Computed properties of Na2ZnSnTe4 (I-4)

The starting structure is a calculated one from the Open Quantum Materials Database.

Our DFT code relaxed the cell in r2SCAN, with our DFT code's soft PAW datasets, plane waves to 500 eV, Gaussian smearing of 0.02 eV. A copy was also relaxed with the hybrid HSE06 (VASP) and PBEsol (our DFT code).

Computing times, on virtual CPUs of a shared AMD EPYC server
Method | k-points | One run
r2SCAN (our DFT code) | 5×5×5 | 1.7 min on 1 CPU
PBEsol (our DFT code) | 5×5×5 | 63 s on 1 CPU
r2SCAN+rVV10 (our DFT code) | 5×5×5 | 51 s on 1 CPU
HSE06 (VASP) | 3×3×3 | not given
HISS+SOC (our DFT code) | 3×3×3 | 2.5 min on 8 CPUs
One run is the wall time to compute the 8-atom cell from scratch, at fixed geometry with those k-points, plus any analysis of its bands, orbitals and charges, which differs between methods. Semilocal runs correct the energies, forces and stresses of HSE06 (VASP) and HISS+SOC (our DFT code) for a coarse k-mesh, and a single run's time leaves them out.

Spin-orbit coupling is left out of the properties listed below, though the crystal holds Te. The HSE06 k-mesh is coarse, which can put its gap about 0.05 eV off.

data_Na2ZnSnTe4
_symmetry_space_group_name_H-M 'I-4'
_symmetry_Int_Tables_number 82
_cell_length_a 7.216
_cell_length_b 7.216
_cell_length_c 11.036
_cell_angle_alpha 90
_cell_angle_beta 90
_cell_angle_gamma 90
loop_
_atom_site_label
_atom_site_fract_x
_atom_site_fract_y
_atom_site_fract_z
Na1 0 0 0
Na2 0.5 0 0.25
Zn1 0 0 0.5
Sn1 0 0.5 0.25
Te1 0.203 0.2476 0.3841

Na has 4 Te at 3.09 to 3.16 Å; Zn has 4 Te at 2.64 Å; Sn has 4 Te at 2.77 Å.

Property | Method and value
Band gap (eV) | r2SCAN gives 1.60, HSE06 gives 2.02, PBEsol gives 1.15
Formation energy (eV/atom) | r2SCAN gives −0.650, HSE06 gives −0.641, PBEsol gives −0.470
Volume per atom (Å³) | r2SCAN gives 35.91, HSE06 gives 36.30, PBEsol gives 34.83
Bulk modulus (GPa) | PBEsol gives 19
Harmonic-mean electron mass (m_e) | HSE06 gives 0.261, PBEsol gives 0.209
Harmonic-mean hole mass (m_e) | r2SCAN gives 0.45, HSE06 gives 0.45, PBEsol gives 0.39

In r2SCAN the valence edge is mainly Te p; the conduction edge is mainly Te p and Sn s. r2SCAN+rVV10 in our DFT code disagrees on the harmonic-mean electron mass, giving 0.931 m_e. GAM in the program VASP disagrees on the volume per atom, giving 39.06 Å³.

At 0 K, r2SCAN finds no imaginary vibration at the zone centre.